Crystal record: HoMn2Fe4Cd6 (Immm)

The starting structure is that of TbFe6Al6 (Immm), with Tb replaced by Ho, the Fe on one of its sites replaced by Mn, and Al replaced by Cd.

VASP relaxed the atoms and the lattice in PBE, with PBE PAW potentials (Mn_pv, Fe_pv, Cd, Ho_3), a 520 eV cutoff, Gaussian smearing of 0.1 eV and 5×3×3 k-points along the computed cell's own vectors. The spins are collinear and spin–orbit coupling is left out, so no moment has an orbital part. An atom's moment is the part within a sphere round it, so the atoms' moments needn't add up to the cell's. In a test, such moments on V to Ni lay typically 0.2 to 0.4 μB from measured ordered moments. In a test, a search of spin orders like the one below ended with antiparallel spins for three in four known antiferromagnets, and with parallel ones for seven in eight ferromagnets.

Computing times, on virtual CPUs of a shared Intel Xeon server
Method | k-points | Work | Runs | Total CPU time
PBE (VASP) | 5×3×3 | 1 cell of 26 atoms, relaxed | 8 | 8.1 h
A total includes any relaxation, mostly from another method's geometry, and further runs for band edges, spin states, other properties or references, whose cells and meshes can differ.

The 4f electrons of Ho are frozen in the core, as in Ho³⁺, so no computed moment includes theirs. By Hund's rules the free ion has 10 μB, from spin and orbit together, and a crystal's field can lower that. The PBE formation energy is against the pure elements, each relaxed by the same method, and has no fitted corrections. In a test on known compounds, such values lay typically 0.05 eV per atom from measured enthalpies, and over 0.18 in one case of ten.

Property | Method and value
Net spin moment of the 26-atom cell, without the 4f electrons of Ho | PBE gives 0.00 μB
Formation energy | PBE gives 0.169 eV/atom
Volume | PBE gives 17.69 Å³ per atom

In PBE the state given has antiparallel spins that cancel, and no gap or one of under 0.1 eV. Its spins started with sizes of 4 μB on Mn and 3 μB on Fe. The cell was doubled to hold this order. The crystal was first relaxed from a start with parallel spins, and two other patterns of signs were then tried at that geometry. The lower lay 3 meV per atom of Fe or Mn below the first state, so it was relaxed in its turn and is the one given. The first had parallel spins, with a net moment of 31.25 μB for this cell. So small a difference leaves the true order open. The relaxation kept the symmetry of the atoms and their starting spins. Any distortions of under 0.02 Å were then averaged out.

As the formation energy is positive, the crystal is unstable against its elements in this method.

The crystal is orthorhombic (Immm). Its 26-atom cell in fractional coordinates:
a, b, c = 5.148, 9.349, 9.557 Å; α, β, γ = 90°, 90°, 90°
Mn 0 0.5 0.2716
Mn 0.5 0 0.2284
Mn 0.5 0 0.7716
Mn 0 0.5 0.7284
Fe 0.75 0.25 0.75
Fe 0.75 0.75 0.25
Fe 0.75 0.25 0.25
Fe 0.25 0.25 0.25
Fe 0.25 0.75 0.25
Fe 0.25 0.25 0.75
Fe 0.25 0.75 0.75
Fe 0.75 0.75 0.75
Cd 0 0.3462 0
Cd 0 0.6538 0
Cd 0 0 0.3377
Cd 0 0 0.6623
Cd 0 0.3072 0.5
Cd 0.5 0.1928 0
Cd 0.5 0.8462 0.5
Cd 0.5 0.1538 0.5
Cd 0.5 0.5 0.8377
Cd 0.5 0.5 0.1623
Cd 0.5 0.8072 0
Cd 0 0.6928 0.5
Ho 0 0 0
Ho 0.5 0.5 0.5

Spin moments in μB, without the 4f electrons of Ho, in the same order of atoms:
PBE: 3.33 3.33 −3.33 −3.33 −2.52 2.52 2.52 2.52 2.52 −2.52 −2.52 −2.52 0.00 0.00 −0.04 0.04 0.00 0.00 0.00 0.00 0.04 −0.04 0.00 0.00 0.00 0.00